Magnetic moments of V3SiO8 (I222)

The starting structure is that of Zr3GeO8 (I-42m), with Zr replaced by V, and Ge replaced by Si.

Method
VASP relaxed the atoms and the lattice in PBE+U, with PBE PAW potentials (O, Si, V_pv), a 520 eV cutoff, Gaussian smearing of 0.05 eV, U = 3.25 eV on V d and 7×7×7 k-points along the computed cell's own vectors. r2SCAN was run once at that geometry, with no U, from the same starting spins. The spins are collinear and spin–orbit coupling is left out, so no moment has an orbital part. An atom's moment is the part within a sphere round it, so the atoms' moments needn't add up to the cell's. In a test, such moments on V to Ni lay typically 0.2 to 0.4 μB from measured ordered moments. In a test, a search of spin orders like the one below ended with antiparallel spins for three in four known antiferromagnets, and with parallel ones for seven in eight ferromagnets.

Computing times, on virtual CPUs of a shared Intel Xeon server
Method | k-points | Work | Runs | Total CPU time
PBE+U (VASP) | 7×7×7 | 1 cell of 12 atoms, relaxed | 24 | 17 h
r2SCAN (VASP) | 7×7×7 | 1 cell of 12 atoms, fixed geometry | 1 | 94 min
A total includes any relaxation, mostly from another method's geometry, and further runs for band edges, spin states, other properties or references, whose cells and meshes can differ.

The PBE+U formation energy is against the pure elements, each relaxed by the same method but with no U on V. It includes the fitted corrections of Wang et al. (2021) that the Materials Project uses: −0.687 eV for each O and −1.700 eV for each V. In a test on known compounds, such values lay typically 0.05 eV per atom from measured enthalpies, and over 0.18 in one case of ten. It doesn't show whether the crystal is stable against other compounds.

Results
Property | Method and value
Net spin moment of the 12-atom cell | PBE+U gives 3.00 μB, r2SCAN gives 3.00 μB
Formation energy | PBE+U gives −2.478 eV/atom
Volume | PBE+U gives 9.45 Å³ per atom

In PBE+U the state given has parallel spins, and a gap at the computed k-points. Its spins started with sizes of 3 μB on V. The crystal was first relaxed from a start with parallel spins, and two other patterns of signs were then tried at that geometry. The first state was taken further. The nearest other had antiparallel spins that cancel, and lay 10 meV per atom of V above it. An order that wasn't tried may lie lower. While the symmetry was kept, the lowest of these states had partly filled d levels and no gap. So it was relaxed again with no symmetry, which lets the d orbitals fill otherwise. That lowered it by 42 meV per atom, and gave the structure and values here. The orders weren't compared again. Any distortions of under 0.02 Å were then averaged out. The crystal started in the space group I-42m and ended in I222. That change may belong to this one state at 0 K, and need not be seen in a sample.

Structure
The crystal is orthorhombic (I222). Its 12-atom cell in JSON:
{"lattice_angstrom": [[-2.299, 2.397, 5.1472], [2.299, -2.397, 5.1472], [2.2991, 2.397, -5.1472]], "species": ["O", "O", "O", "O", "O", "O", "O", "O", "Si", "V", "V", "V"], "fractional": [[0.5158, 0.5379, 0.3877], [0.4796, 0.8696, 0.0198], [0.8474, 0.4607, 0.9788], [0.148, 0.129, 0.611], [0.2792, 0.3127, 0.4309], [0.7162, 0.1494, 0.0312], [0.1159, 0.686, 0.9674], [0.8795, 0.8492, 0.5677], [0.9977, 0.9993, 0.9993], [0.4977, 0.4993, 0.9993], [0.7768, 0.2784, 0.4993], [0.2186, 0.7202, 0.4993]]}

Spin moments in μB, in the same order of atoms:
PBE+U: −0.09 −0.09 −0.09 −0.09 −0.02 −0.02 −0.02 −0.02 0.00 1.17 1.09 1.09
r2SCAN: −0.12 −0.12 −0.12 −0.12 −0.02 −0.02 −0.02 −0.02 0.00 1.22 1.09 1.09